Relaxed structures: Mg2PtPb

In Mg2PtPb, every Pb atom was replaced by Li, Si, Cd or Hg. Each began in the structure of Mg2PtPb, and the atoms and the lattice relaxed within its symmetry.

Mg2PtSi (P63/mmc), relaxed in PBEsol (VASP):
{"group": "P6_3/mmc", "cell": {"a": 4.272, "c": 8.473}, "sites": [["Mg", "4f", "1/3", "2/3", 0.584], ["Pt", "2c", "1/3", "2/3", 0.25], ["Si", "2b", 0, 0, 0.25]]}

Mg2PtLi (P63/mmc), held on the lattice of Mg2PtPb, relaxed in PBEsol (VASP):
{"group": "P6_3/mmc", "cell": {"a": 4.726, "c": 8.424}, "sites": [["Li", "2b", 0, 0, 0.25], ["Mg", "4f", "1/3", "2/3", 0.5798], ["Pt", "2c", "1/3", "2/3", 0.25]]}
